Crystal record: Cd5ZnTe3SSe2 (Cm)

Cd5ZnTe3SSe2 was modelled from Cd5ZnS4Se2 (Cm; itself made from CdS by substitution) by replacing 75% of the S by Te in an ordered pattern.

Our DFT code relaxed the cell in HSE06, with our DFT code's soft PAW datasets, plane waves to 420 eV, Gaussian smearing of 0.02 eV. A copy was also relaxed with r2SCAN (our DFT code).

Computing times, on virtual CPUs of a shared Intel Xeon server
Method | k-points | One run
HSE06 (our DFT code) | 6×4×6 | 5.5 min on 12 CPUs
r2SCAN (our DFT code) | 6×4×6 | 3.9 min on 8 CPUs
mBEEF (VASP) | 6×4×6 | not given
HISS+SOC (our DFT code) | 4×2×4 | 14 min on 12 CPUs
One run is the wall time to compute the 12-atom cell from scratch, at fixed geometry with those k-points, plus any analysis of its bands, orbitals and charges, which differs between methods.

Spin-orbit coupling is left out of the properties listed below, though the crystal holds Te. The formation energy's elemental references include the S8 molecule.

{"space_group": "Cm (No. 8)", "abc_angstrom": [22.881, 4.419, 7.202], "angles": [90, 90.33, 90], "sites": [["Te", "2a", 0.553, 0, 0.8752], ["Te", "2a", 0.4351, 0, 0.3809], ["Te", "2a", 0.2265, 0, 0.8802], ["S", "2a", 0.7824, 0, 0.385], ["Zn", "2a", 0.8793, 0, 0.5045], ["Se", "2a", 0.1162, 0, 0.3831], ["Se", "2a", 0.8866, 0, 0.8515], ["Cd", "2a", 0.5571, 0, 0.484], ["Cd", "2a", 0.436, 0, 0.9863], ["Cd", "2a", 0.23, 0, 0.4863], ["Cd", "2a", 0.1123, 0, 0.0166], ["Cd", "2a", 0.7854, 0, 0.0285]]}

Method | Band gap (eV) | Formation energy (eV/atom) | Volume per atom (Å³) | Harmonic-mean electron mass (m_e)
HSE06 | 1.34 | −0.673 | 30.34 | n/a
r2SCAN | 0.95 | −0.658 | 30.17 | 0.109

In HSE06 the gap is direct. Local-orbital LDA in the program CP2K disagrees on the band gap, giving 0.25 eV. PBEsol in our DFT code disagrees on the band gap, giving 0.43 eV.

At 0 K, PBEsol in our DFT code finds no imaginary vibration at the zone centre. Its HSE06 energy of mixing from Cd5ZnS4Se2 and Cd5ZnTe4Se2 in the Cm structure is +10 meV/atom.